Relaxed structures: Mo2S3Se

One point defect at a time was put into Mo2S3Se: S vacancy (site 2 of 3); S interstitial. The perfect cell has 24 atoms. Its lattice was held, and the atoms relaxed.

A neutral S vacancy (site 2 of 3) in Mo2S3Se (P3m1), 24-atom cell, relaxed in PBE+D3(BJ) (GPAW):
{"group": "P3m1", "cell": {"a": 6.357, "c": 12.221}, "sites": [["Mo", "1a", 0, 0, 0.7469], ["Mo", "1c", "2/3", "1/3", 0.2587], ["Mo", "3d", 0, 0.5, 0.7465], ["Mo", "3d", 0.1638, 0.3276, 0.2581], ["S", "1c", "2/3", "1/3", 0.619], ["S", "1c", "2/3", "1/3", 0.8738], ["S", "3d", 0.1663, 0.3327, 0.6191], ["S", "3d", 0.1668, 0.3335, 0.874], ["S", "3d", 0.5007, 0.0015, 0.3838], ["Se", "1a", 0, 0, 0.1181], ["Se", "3d", 0.0048, 0.5024, 0.1185]]}

A neutral S interstitial in Mo2S3Se (P3m1), 24-atom cell, relaxed in PBE+D3(BJ) (GPAW):
25
Lattice="3.1786 0 5.5055 3.1786 0 -5.5055 0 12.2206 0" pbc="T T T"
Mo 2.467 8.841 -4.083
Se 3.969 1.677 -3.216
S 3.957 4.95 -3.223
S 2.409 7.313 -2.262
S 2.45 10.431 -2.271
Mo 3.979 3.441 -1.396
Mo 4.022 8.826 -1.393
Mo 0.841 8.89 -1.351
Se 5.579 1.722 -0.492
Se 2.304 1.858 -0.507
S 2.39 4.967 -0.457
S 5.53 4.969 -0.444
S 3.416 12.075 0.135
S 0.836 7.313 0.462
S 4.019 7.325 0.483
S 4.022 10.228 0.485
S 0.85 10.431 0.502
Mo 2.371 3.441 1.388
Mo 5.554 3.412 1.37
Mo 2.395 8.826 1.424
Se 3.955 1.722 2.322
S 3.972 4.969 2.255
S 2.448 7.306 3.247
S 2.418 10.431 3.229
Mo 3.933 3.512 4.104
